Relaxed structures: Sc4Pd2Ag

The outermost plane of Sc on both faces of a (0001) film of Sc4Pd2Ag was replaced by Zr, Er or Lu. The film has 14 atoms in its cell. They relaxed, at the in-plane lattice that an earlier step gave it.

A (0001) film of Sc4Pd2Ag, about 15 Å thick (on the ordered crystal's own axes), relaxed in PBEsol:
14
Lattice="4.6388 0 0 -2.3194 4.0173 0 0 0 26.1608" pbc="T T F"
Sc 2.319 1.339 6.549
Pd 0 0 7.624
Sc 0 2.678 8.338
Ag 2.319 1.339 9.349
Sc 0 0 10.424
Pd 0 2.678 11.16
Sc 2.319 1.339 12.251
Sc 0 2.678 13.91
Pd 2.319 1.339 15.001
Sc 0 0 15.737
Ag 0 2.678 16.811
Sc 2.319 1.339 17.823
Pd 0 0 18.537
Sc 0 2.678 19.612

A (0001) film of Sc4Pd2Ag, about 15 Å thick (on the ordered crystal's own axes), relaxed in r2SCAN:
14
Lattice="4.6388 0 0 -2.3194 4.0173 0 0 0 26.1608" pbc="T T F"
Sc 2.319 1.339 6.43
Pd 0 0 7.517
Sc 0 2.678 8.254
Ag 2.319 1.339 9.281
Sc 0 0 10.367
Pd 0 2.678 11.138
Sc 2.319 1.339 12.229
Sc 0 2.678 13.932
Pd 2.319 1.339 15.023
Sc 0 0 15.794
Ag 0 2.678 16.88
Sc 2.319 1.339 17.907
Pd 0 0 18.644
Sc 0 2.678 19.731

A (0001) film of Sc4Pd2Ag, about 15 Å thick (on the ordered crystal's own axes), with Zr for the outermost Sc, relaxed in PBEsol:
14
Lattice="4.6388 0 0 -2.3194 4.0173 0 0 0 26.062" pbc="T T F"
Zr 2.319 1.339 6.509
Pd 0 0 7.397
Sc 0 2.678 8.273
Ag 2.319 1.339 9.332
Sc 0 0 10.37
Pd 0 2.678 11.108
Sc 2.319 1.339 12.206
Sc 0 2.678 13.856
Pd 2.319 1.339 14.954
Sc 0 0 15.692
Ag 0 2.678 16.73
Sc 2.319 1.339 17.789
Pd 0 0 18.665
Zr 0 2.678 19.553

A (0001) film of Sc4Pd2Ag, about 15 Å thick (on the ordered crystal's own axes), with Zr for the outermost Sc, relaxed in r2SCAN:
14
Lattice="4.6388 0 0 -2.3194 4.0173 0 0 0 26.062" pbc="T T F"
Zr 2.319 1.339 6.383
Pd 0 0 7.296
Sc 0 2.678 8.191
Ag 2.319 1.339 9.255
Sc 0 0 10.325
Pd 0 2.678 11.087
Sc 2.319 1.339 12.185
Sc 0 2.678 13.877
Pd 2.319 1.339 14.975
Sc 0 0 15.737
Ag 0 2.678 16.807
Sc 2.319 1.339 17.871
Pd 0 0 18.766
Zr 0 2.678 19.679

A (0001) film of Sc4Pd2Ag, about 15 Å thick (on the ordered crystal's own axes), with Er for the outermost Sc, spin-polarized, relaxed in PBEsol:
14
Lattice="4.6388 0 0 -2.3194 4.0173 0 0 0 26.062" pbc="T T F"
Er 2.319 1.339 6.225
Pd 0 0 7.648
Sc 0 2.678 8.31
Ag 2.319 1.339 9.303
Sc 0 0 10.389
Pd 0 2.678 11.117
Sc 2.319 1.339 12.202
Sc 0 2.678 13.86
Pd 2.319 1.339 14.945
Sc 0 0 15.673
Ag 0 2.678 16.759
Sc 2.319 1.339 17.752
Pd 0 0 18.414
Er 0 2.678 19.837

A (0001) film of Sc4Pd2Ag, about 15 Å thick (on the ordered crystal's own axes), with Er for the outermost Sc, spin-polarized, relaxed in r2SCAN:
14
Lattice="4.6388 0 0 -2.3194 4.0173 0 0 0 26.062" pbc="T T F"
Er 2.319 1.339 6.137
Pd 0 0 7.508
Sc 0 2.678 8.229
Ag 2.319 1.339 9.237
Sc 0 0 10.328
Pd 0 2.678 11.091
Sc 2.319 1.339 12.179
Sc 0 2.678 13.883
Pd 2.319 1.339 14.971
Sc 0 0 15.734
Ag 0 2.678 16.826
Sc 2.319 1.339 17.833
Pd 0 0 18.554
Er 0 2.678 19.925

A (0001) film of Sc4Pd2Ag, about 15 Å thick (on the ordered crystal's own axes), with Lu for the outermost Sc, relaxed in PBEsol:
14
Lattice="4.6388 0 0 -2.3194 4.0173 0 0 0 26.062" pbc="T T F"
Lu 2.319 1.339 6.367
Pd 0 0 7.554
Sc 0 2.678 8.304
Ag 2.319 1.339 9.308
Sc 0 0 10.395
Pd 0 2.678 11.103
Sc 2.319 1.339 12.205
Sc 0 2.678 13.857
Pd 2.319 1.339 14.959
Sc 0 0 15.667
Ag 0 2.678 16.754
Sc 2.319 1.339 17.758
Pd 0 0 18.508
Lu 0 2.678 19.695

A (0001) film of Sc4Pd2Ag, about 15 Å thick (on the ordered crystal's own axes), with Lu for the outermost Sc, relaxed in r2SCAN:
14
Lattice="4.6388 0 0 -2.3194 4.0173 0 0 0 26.062" pbc="T T F"
Lu 2.319 1.339 6.249
Pd 0 0 7.444
Sc 0 2.678 8.223
Ag 2.319 1.339 9.239
Sc 0 0 10.335
Pd 0 2.678 11.083
Sc 2.319 1.339 12.181
Sc 0 2.678 13.881
Pd 2.319 1.339 14.979
Sc 0 0 15.727
Ag 0 2.678 16.823
Sc 2.319 1.339 17.839
Pd 0 0 18.618
Lu 0 2.678 19.813
